Relaxed structures: Mo6SnSe8

In Mo6SnSe8, one Sn atom in 4 was replaced by Ga, As or Sb. All runs used one cell of 60 atoms, in which the atoms and the lattice relaxed.

Mo6SnSe8 (R-3), relaxed in r2SCAN:
{"group": "R-3", "cell": {"a": 9.627, "c": 11.943}, "sites": [["Mo", "18f", 0.0145, 0.1665, 0.4074], ["Se", "6c", 0, 0, 0.2407], ["Se", "18f", 0.0031, 0.3727, 0.2513], ["Sn", "3a", 0, 0, 0]]}

Mo6SnSe8 (R-3), relaxed in PBEsol:
{"group": "R-3", "cell": {"a": 9.431, "c": 11.854}, "sites": [["Mo", "18f", 0.0166, 0.1711, 0.4058], ["Se", "6c", 0, 0, 0.24], ["Se", "18f", 0.0016, 0.6295, 0.7502], ["Sn", "3a", 0, 0, 0]]}

Mo6SnSe8 (R-3), relaxed in HSE06:
{"group": "R-3", "cell": {"a": 9.557, "c": 11.915}, "sites": [["Mo", "18f", 0.0151, 0.1666, 0.4079], ["Se", "6c", 0, 0, 0.2417], ["Se", "18f", 0.0024, 0.3729, 0.2506], ["Sn", "3a", 0, 0, 0]]}

Ga substituting for Sn in Mo6SnSe8 (R-3), 1 in 4, relaxed in r2SCAN:
{"group": "R-3", "cell": {"a": 19.264, "c": 11.939}, "sites": [["Ga", "3a", 0, 0, 0], ["Mo", "18f", 0.0074, 0.4237, 0.5925], ["Mo", "18f", 0.0075, 0.9245, 0.5931], ["Mo", "18f", 0.0758, 0.5827, 0.5923], ["Mo", "18f", 0.0833, 0.507, 0.4073], ["Se", "6c", 0, 0, 0.2394], ["Se", "18f", 0.0008, 0.5011, 0.2408], ["Se", "18f", 0.0014, 0.315, 0.7488], ["Se", "18f", 0.0018, 0.8155, 0.7486], ["Se", "18f", 0.0182, 0.8532, 0.4154], ["Se", "18f", 0.0193, 0.1696, 0.918], ["Sn", "9e", 0, 0.5, 0]]}

Ga substituting for Sn in Mo6SnSe8 (R-3), 1 in 4, relaxed in PBEsol:
{"group": "R-3", "cell": {"a": 18.847, "c": 11.845}, "sites": [["Ga", "3a", 0, 0, 0], ["Mo", "18f", 0.0084, 0.9231, 0.5949], ["Mo", "18f", 0.0085, 0.4227, 0.5942], ["Mo", "18f", 0.0774, 0.5856, 0.5945], ["Mo", "18f", 0.0856, 0.5081, 0.4057], ["Se", "6c", 0, 0, 0.238], ["Se", "18f", 0.0003, 0.5005, 0.2399], ["Se", "18f", 0.0008, 0.1857, 0.2493], ["Se", "18f", 0.001, 0.6861, 0.2497], ["Se", "18f", 0.0186, 0.1662, 0.9165], ["Se", "18f", 0.0192, 0.8518, 0.4173], ["Sn", "9e", 0, 0.5, 0]]}

As substituting for Sn in Mo6SnSe8 (R-3), 1 in 4, relaxed in r2SCAN:
60
Lattice="-9.6653 5.5044 -3.9315 -9.8679 -5.7731 4.0411 0.1332 11.1911 3.8672" pbc="T T T"
Se -9.618 5.437 -1.154
Se -6.04 5.468 -0.959
Se -11.276 8.628 -0.983
Mo -3.947 1.258 -0.896
Se -11.54 2.344 -0.861
Mo -6.26 2.819 -0.858
Mo -3.905 4.01 -0.858
Mo -8.907 9.724 -0.868
Mo -11.106 11.208 -0.871
Mo -8.718 12.409 -0.858
Mo -13.919 1.227 -0.78
Mo -16.099 2.695 -0.776
Mo -13.71 3.89 -0.708
Sn -5.217 8.175 0.018
Mo -10.523 4.2 0.878
Mo -8.13 5.351 0.864
Se -2.911 5.874 0.928
Mo -10.332 6.82 0.859
Se -7.627 14.208 0.922
Se -8.359 2.747 0.959
Se -12.659 5.732 1.007
Se -7.909 7.941 0.996
Se -13.169 11.067 0.964
Se -12.93 -0.525 1.067
Se -3.188 -0.437 1.141
Se -18.154 2.628 1.058
Se -4.663 2.659 1.105
Se -9.524 11.122 1.126
Se -14.54 2.615 1.237
Se -14.554 8.166 2.824
Se -4.771 8.275 2.834
Se -9.752 -0.132 2.903
Se -11.531 -3.101 2.961
Se -11.404 3.014 3.007
Se -6.643 5.207 2.989
Se -10.949 8.21 2.966
Se -1.19 8.344 2.96
Se -16.148 11.324 2.983
Se -6.262 11.459 2.953
Se -6.156 -0.146 3.085
Mo -9.019 4.086 3.085
Se -16.432 5.055 3.099
Mo -11.19 5.565 3.108
Mo -8.819 6.742 3.102
As -1.266 11.456 3.286
Sn -5.431 2.667 3.926
Sn -10.134 10.969 3.928
Se -13.32 5.417 4.797
Mo -15.377 6.889 4.847
Mo -5.647 7.005 4.806
Mo -12.981 8.074 4.777
Mo -3.242 8.188 4.84
Mo -15.207 9.541 4.834
Mo -5.444 9.675 4.83
Mo -10.623 -1.431 4.895
Mo -8.248 -0.268 4.926
Mo -10.472 1.23 4.888
Se -7.765 8.575 4.889
Se -8.06 2.333 4.992
Se -9.633 5.468 5.141

As substituting for Sn in Mo6SnSe8 (R-3), 1 in 4, relaxed in PBEsol:
60
Lattice="-9.3634 5.4008 -3.9232 -9.4893 -5.5689 3.993 0.0827 10.9271 3.8984" pbc="T T T"
Se -9.346 5.36 -1.166
Se -5.853 5.417 -0.986
Se -11.065 8.445 -0.978
Mo -3.853 1.217 -0.871
Se -11.137 2.294 -0.901
Mo -13.473 1.187 -0.776
Mo -15.655 2.713 -0.777
Mo -6.136 2.809 -0.842
Mo -3.75 3.954 -0.843
Mo -8.665 9.485 -0.827
Mo -10.858 10.999 -0.832
Mo -8.442 12.171 -0.834
Mo -13.238 3.854 -0.707
Sn -4.662 8.142 0.044
Sn -9.484 -0.084 0.059
Mo -10.247 4.126 0.843
Mo -7.831 5.245 0.833
Mo -9.998 6.757 0.836
Se -12.373 -0.442 1.039
Se -8.135 2.649 0.981
Se -12.334 5.691 1.014
Se -2.931 5.777 0.974
Se -7.587 7.795 0.99
Se -12.809 10.792 1.014
Se -7.516 13.943 0.979
Se -17.593 2.59 1.077
Se -4.563 2.62 1.093
Se -9.295 10.891 1.131
Se -3.046 -0.378 1.155
Se -14.114 2.571 1.204
Se -14.093 8.052 2.844
Se -11.064 -2.999 2.907
Se -9.437 -0.053 2.894
Se -10.578 8.115 2.928
Se -4.688 8.122 2.862
Se -5.948 -0.063 3.038
Se -11.136 2.973 2.962
Se -6.394 5.062 2.951
Se -1.2 8.213 2.951
Se -15.768 11.095 2.98
Se -6.243 11.2 2.973
Mo -8.724 3.971 3.09
Se -15.846 4.996 3.051
Mo -10.87 5.514 3.093
Mo -8.481 6.65 3.093
As -1.17 11.063 3.326
Sn -4.775 2.684 3.936
Mo -10.317 -1.348 4.849
Mo -10.109 1.327 4.846
Se -12.892 5.317 4.835
Mo -14.938 6.796 4.838
Mo -5.556 6.84 4.803
Mo -12.506 7.942 4.757
Mo -3.148 7.999 4.838
Mo -14.714 9.459 4.809
Mo -5.324 9.518 4.831
Mo -7.918 -0.222 4.875
Se -7.636 8.447 4.927
Se -7.684 2.331 4.966
Se -9.303 5.367 5.093

As substituting for Sn in Mo6SnSe8 (R-3), 1 in 4, relaxed in HSE06:
60
Lattice="-9.5941 5.394 -3.9212 -9.8652 -5.7949 4.0098 0.2136 11.1192 3.8705" pbc="T T T"
Se -9.495 5.245 -1.146
Se -5.962 5.406 -0.955
Se -11.114 8.468 -0.984
Mo -3.886 1.201 -0.882
Se -11.496 2.245 -0.88
Mo -6.194 2.769 -0.877
Mo -10.959 11.072 -0.885
Mo -13.863 1.147 -0.824
Mo -16.035 2.57 -0.768
Mo -3.863 3.966 -0.843
Mo -8.811 9.576 -0.834
Mo -8.606 12.287 -0.844
Mo -13.639 3.774 -0.708
Sn -5.089 8.13 0.032
Mo -10.466 4.09 0.828
Se -8.319 2.664 0.903
Mo -8.039 5.259 0.857
Se -2.844 5.839 0.901
Mo -10.222 6.686 0.877
Se -13.034 10.913 0.918
Se -7.475 14.086 0.897
Se -12.557 5.595 1.006
Se -7.806 7.807 1.01
Se -12.906 -0.606 1.058
Se -18.084 2.469 1.067
Se -4.62 2.623 1.089
Se -9.354 11.004 1.119
Se -3.165 -0.458 1.167
Se -14.507 2.533 1.206
Se -14.462 7.995 2.833
Se -4.668 8.156 2.849
Se -9.772 -0.195 2.903
Se -1.108 8.322 2.948
Se -16.004 11.154 2.941
Se -11.514 -3.167 2.964
Se -11.329 2.946 2.955
Mo -8.953 4.027 3.035
Se -6.58 5.127 2.981
Se -10.854 8.081 2.975
Se -6.091 11.337 2.958
Se -6.156 -0.189 3.103
Se -16.357 4.896 3.11
Mo -11.096 5.479 3.097
Mo -8.724 6.646 3.084
As -1.232 11.317 3.257
Sn -5.417 2.576 3.925
Sn -10.012 10.778 3.943
Se -13.239 5.272 4.778
Mo -15.279 6.733 4.825
Mo -5.585 6.926 4.784
Mo -12.89 7.927 4.784
Mo -3.166 8.119 4.827
Mo -15.066 9.384 4.831
Mo -10.602 -1.493 4.859
Mo -8.262 -0.319 4.929
Mo -10.436 1.18 4.867
Se -7.676 8.472 4.885
Mo -5.346 9.563 4.854
Se -8.053 2.273 4.965
Se -9.568 5.401 5.096

Sb substituting for Sn in Mo6SnSe8 (R-3), 1 in 4, relaxed in r2SCAN:
{"group": "R-3", "cell": {"a": 19.252, "c": 11.891}, "sites": [["Mo", "18f", 0.0069, 0.4239, 0.5939], ["Mo", "18f", 0.0072, 0.9238, 0.5931], ["Mo", "18f", 0.076, 0.5835, 0.5933], ["Mo", "18f", 0.0835, 0.5077, 0.4079], ["Sb", "3a", 0, 0, 0], ["Se", "6c", 0, 0, 0.2386], ["Se", "18f", 0.0001, 0.4994, 0.2399], ["Se", "18f", 0.001, 0.8147, 0.7488], ["Se", "18f", 0.0019, 0.3155, 0.7489], ["Se", "18f", 0.0183, 0.8532, 0.4151], ["Se", "18f", 0.0202, 0.1674, 0.9194], ["Sn", "9e", 0, 0.5, 0]]}

Sb substituting for Sn in Mo6SnSe8 (R-3), 1 in 4, relaxed in PBEsol:
{"group": "R-3", "cell": {"a": 18.868, "c": 11.809}, "sites": [["Mo", "18f", 0.0081, 0.4227, 0.5955], ["Mo", "18f", 0.0083, 0.9226, 0.5947], ["Mo", "18f", 0.0771, 0.5858, 0.5946], ["Mo", "18f", 0.0859, 0.5087, 0.4063], ["Sb", "3a", 0, 0, 0], ["Se", "6c", 0, 0, 0.2383], ["Se", "18f", 0.0003, 0.4995, 0.2394], ["Se", "18f", 0.0005, 0.6861, 0.2494], ["Se", "18f", 0.0012, 0.1868, 0.25], ["Se", "18f", 0.0193, 0.1653, 0.9181], ["Se", "18f", 0.0197, 0.8523, 0.4165], ["Sn", "9e", 0, 0.5, 0]]}

Sb substituting for Sn in Mo6SnSe8 (R-3), 1 in 4, relaxed in HSE06:
{"group": "R-3", "cell": {"a": 19.114, "c": 11.855}, "sites": [["Mo", "18f", 0.0076, 0.426, 0.5918], ["Mo", "18f", 0.0077, 0.9242, 0.5927], ["Mo", "18f", 0.0776, 0.5855, 0.5941], ["Mo", "18f", 0.0839, 0.5082, 0.4073], ["Sb", "3a", 0, 0, 0], ["Se", "6c", 0, 0, 0.239], ["Se", "18f", 0.0014, 0.8151, 0.7503], ["Se", "18f", 0.0019, 0.5045, 0.7589], ["Se", "18f", 0.0026, 0.3157, 0.7456], ["Se", "18f", 0.0193, 0.8537, 0.4153], ["Se", "18f", 0.0218, 0.1654, 0.9178], ["Sn", "9e", 0, 0.5, 0]]}
